Relaxed structures: Mg6Rh2Pt

In Mg6Rh2Pt, one Pt atom in 4 was replaced by Zn or Ir. All runs used one cell of 36 atoms, in which the atoms and the lattice relaxed.

Mg6Rh2Pt (P-3m1), relaxed in HSE06:
{"group": "P-3m1", "cell": {"a": 4.505, "c": 8.53}, "sites": [["Mg", "2c", 0, 0, 0.2986], ["Mg", "2d", "1/3", "2/3", 0.0922], ["Mg", "2d", "1/3", "2/3", 0.4369], ["Pt", "1a", 0, 0, 0], ["Rh", "2d", "1/3", "2/3", 0.7615]]}

Mg6Rh2Pt (P-3m1), relaxed in HSE12:
{"group": "P-3m1", "cell": {"a": 4.497, "c": 8.521}, "sites": [["Mg", "2c", 0, 0, 0.2985], ["Mg", "2d", "1/3", "2/3", 0.563], ["Mg", "2d", "1/3", "2/3", 0.9076], ["Pt", "1a", 0, 0, 0], ["Rh", "2d", "1/3", "2/3", 0.2378]]}

Zn substituting for Pt in Mg6Rh2Pt (P-3m1), 1 in 4, relaxed in r2SCAN:
{"group": "P-3m1", "cell": {"a": 9.051, "c": 8.497}, "sites": [["Mg", "2c", 0, 0, 0.3054], ["Mg", "2d", "1/3", "2/3", 0.0916], ["Mg", "2d", "1/3", "2/3", 0.4375], ["Mg", "6i", 0.0003, 0.5002, 0.3012], ["Mg", "6i", 0.1668, 0.3336, 0.5618], ["Mg", "6i", 0.1701, 0.3401, 0.9051], ["Pt", "3e", 0, 0.5, 0], ["Rh", "2d", "1/3", "2/3", 0.7578], ["Rh", "6i", 0.1661, 0.3321, 0.2357], ["Zn", "1a", 0, 0, 0]]}

Zn substituting for Pt in Mg6Rh2Pt (P-3m1), 1 in 4, relaxed in PBEsol:
{"group": "P-3m1", "cell": {"a": 9.028, "c": 8.476}, "sites": [["Mg", "2c", 0, 0, 0.3046], ["Mg", "2d", "1/3", "2/3", 0.5628], ["Mg", "2d", "1/3", "2/3", 0.9085], ["Mg", "6i", 0.0002, 0.5001, 0.6985], ["Mg", "6i", 0.1667, 0.3334, 0.4377], ["Mg", "6i", 0.1699, 0.3398, 0.0948], ["Pt", "3e", 0, 0.5, 0], ["Rh", "2d", "1/3", "2/3", 0.2417], ["Rh", "6i", 0.1664, 0.3327, 0.7641], ["Zn", "1a", 0, 0, 0]]}

Zn substituting for Pt in Mg6Rh2Pt (P-3m1), 1 in 4, relaxed in HSE06:
{"group": "P-3m1", "cell": {"a": 9.045, "c": 8.519}, "sites": [["Mg", "2c", 0, 0, 0.3048], ["Mg", "2d", "1/3", "2/3", 0.0913], ["Mg", "2d", "1/3", "2/3", 0.4377], ["Mg", "6i", 0.0006, 0.5003, 0.2994], ["Mg", "6i", 0.1669, 0.3337, 0.5614], ["Mg", "6i", 0.1708, 0.3415, 0.9051], ["Pt", "3e", 0, 0.5, 0], ["Rh", "2d", "1/3", "2/3", 0.7575], ["Rh", "6i", 0.166, 0.3321, 0.235], ["Zn", "1a", 0, 0, 0]]}

Zn substituting for Pt in Mg6Rh2Pt (P-3m1), 1 in 4, relaxed in HSE12:
{"group": "P-3m1", "cell": {"a": 9.03, "c": 8.506}, "sites": [["Mg", "2c", 0, 0, 0.3047], ["Mg", "2d", "1/3", "2/3", 0.5624], ["Mg", "2d", "1/3", "2/3", 0.9086], ["Mg", "6i", 0.0007, 0.5003, 0.7009], ["Mg", "6i", 0.1669, 0.3338, 0.4388], ["Mg", "6i", 0.1708, 0.3417, 0.0952], ["Pt", "3e", 0, 0.5, 0], ["Rh", "2d", "1/3", "2/3", 0.242], ["Rh", "6i", 0.166, 0.3321, 0.7659], ["Zn", "1a", 0, 0, 0]]}

Ir substituting for Pt in Mg6Rh2Pt (P-3m1), 1 in 4, relaxed in r2SCAN:
{"group": "P-3m1", "cell": {"a": 9.016, "c": 8.5}, "sites": [["Ir", "1a", 0, 0, 0], ["Mg", "2c", 0, 0, 0.2984], ["Mg", "2d", "1/3", "2/3", 0.0938], ["Mg", "2d", "1/3", "2/3", 0.4383], ["Mg", "6i", 0, 0.5, 0.3003], ["Mg", "6i", 0.1653, 0.3305, 0.9089], ["Mg", "6i", 0.1663, 0.3327, 0.5645], ["Pt", "3e", 0, 0.5, 0], ["Rh", "2d", "1/3", "2/3", 0.7638], ["Rh", "6i", 0.1664, 0.3328, 0.2402]]}

Ir substituting for Pt in Mg6Rh2Pt (P-3m1), 1 in 4, relaxed in PBEsol:
{"group": "P-3m1", "cell": {"a": 8.995, "c": 8.473}, "sites": [["Ir", "1a", 0, 0, 0], ["Mg", "2c", 0, 0, 0.2989], ["Mg", "2d", "1/3", "2/3", 0.562], ["Mg", "2d", "1/3", "2/3", 0.9062], ["Mg", "6i", 0.0001, 0.5, 0.6994], ["Mg", "6i", 0.1653, 0.3307, 0.0911], ["Mg", "6i", 0.1664, 0.3327, 0.4353], ["Pt", "3e", 0, 0.5, 0], ["Rh", "2d", "1/3", "2/3", 0.2358], ["Rh", "6i", 0.1664, 0.3328, 0.7604]]}

Ir substituting for Pt in Mg6Rh2Pt (P-3m1), 1 in 4, relaxed in HSE06:
{"group": "P-3m1", "cell": {"a": 9.003, "c": 8.524}, "sites": [["Ir", "1a", 0, 0, 0], ["Mg", "2c", 0, 0, 0.2964], ["Mg", "2d", "1/3", "2/3", 0.0934], ["Mg", "2d", "1/3", "2/3", 0.4385], ["Mg", "6i", 0.0001, 0.5, 0.7012], ["Mg", "6i", 0.165, 0.3299, 0.9093], ["Mg", "6i", 0.1663, 0.3327, 0.5643], ["Pt", "3e", 0, 0.5, 0], ["Rh", "2d", "1/3", "2/3", 0.7643], ["Rh", "6i", 0.1665, 0.3329, 0.2399]]}

Ir substituting for Pt in Mg6Rh2Pt (P-3m1), 1 in 4, relaxed in HSE12:
{"group": "P-3m1", "cell": {"a": 8.986, "c": 8.517}, "sites": [["Ir", "1a", 0, 0, 0], ["Mg", "2c", 0, 0, 0.2961], ["Mg", "2d", "1/3", "2/3", 0.5614], ["Mg", "2d", "1/3", "2/3", 0.9064], ["Mg", "6i", 0.0001, 0.5001, 0.2987], ["Mg", "6i", 0.1649, 0.3298, 0.0909], ["Mg", "6i", 0.1663, 0.3326, 0.4358], ["Pt", "3e", 0, 0.5, 0], ["Rh", "2d", "1/3", "2/3", 0.2351], ["Rh", "6i", 0.1665, 0.333, 0.7607]]}
